CuSc2CrO6 (C2/m)

CuSc2CrO6 was derived from CuBi2MnO6 (C2/m) by replacing Mn by Cr, then replacing Bi by Sc.

How was it computed?
r2SCAN: meta-GGA DFT (our DFT code), gave the structure
PBEsol: plane-wave DFT (our DFT code), relaxed for itself

Computing times, on virtual CPUs of a shared AMD EPYC server
Method | k-points | One run
r2SCAN (our DFT code) | 7×7×7 | 2.1 min on 1 CPU
PBEsol (our DFT code) | 7×7×7 | 76 s on 1 CPU
HSE06 (our DFT code) | 7×7×7 | 73 s on 8 CPUs
PBEsol+DMFT (w2dynamics) | 8×8×8 | not given
One run is the wall time to compute the 10-atom cell from scratch, at fixed geometry with those k-points, plus any analysis of its bands, orbitals and charges, which differs between methods. DMFT's k-points and times are for primitive cells, which can have fewer atoms, and one run covers its bands and all the iterations of its loop.

A machine-learned potential finds that this structure, once disturbed, distorts and gains at least 25 meV per atom. r2SCAN tends to overstate a metal's moments. r2SCAN often misses the gap of magnetic compounds like this one. Bulk CuSc2CrO6 was computed with parallel spins. At its relaxed geometry under PBEsol, one antiparallel start ends about 25 meV per magnetic atom higher, and no other order was tried. That test may not hold for r2SCAN, which finds much larger moments.

What does the calculation predict?
Property | r2SCAN | PBEsol
Formation energy (eV/atom) | −2.615 | n/a
Spin moment per atom (μB) | 0.30 | 0.11
Volume per atom (Å³) | 10.83 | n/a

It has no band gap in r2SCAN, and the states at the Fermi level are mainly Cr d and O p. Local-orbital LDA in the program CP2K has no result, as it failed a test of convergence. Dynamical mean-field theory (PBEsol+DMFT in w2dynamics; U = 5.7 eV and J = 0.7 eV on Cr d; U = 9.4 eV and J = 0.98 eV on Cu d; a static U of 8 eV on O p) describes the paramagnet at 600 K. Such results depend on U and J, and some true Mott insulators stay metals. The paramagnet is a metal whose carriers scatter strongly off the large moments of Cr, so no mass enhancement is given. It has unscreened d moments of up to 2.0 μB.

What is known of its stability?
At 0 K, r2SCAN finds it unstable, with imaginary vibration at the zone centre (down to 561i cm⁻¹).

Where are the atoms?
The crystal is monoclinic (C2/m). Its primitive cell in JSON:
{"lattice_angstrom": [[4.8749, -2.6122, -0.2011], [4.8749, 2.6122, -0.2011], [-2.2941, 0.0, 4.3451]], "species": ["O", "O", "O", "O", "O", "O", "Cr", "Cu", "Sc", "Sc"], "fractional": [[0.3031, 0.3031, 0.1403], [0.6969, 0.6969, 0.8597], [0.8408, 0.3366, 0.3362], [0.1592, 0.6634, 0.6638], [0.6634, 0.1592, 0.6638], [0.3366, 0.8408, 0.3362], [0.5, 0.5, 0.5], [0.0, 0.0, 0.0], [0.2534, 0.2534, 0.6958], [0.7466, 0.7466, 0.3042]]}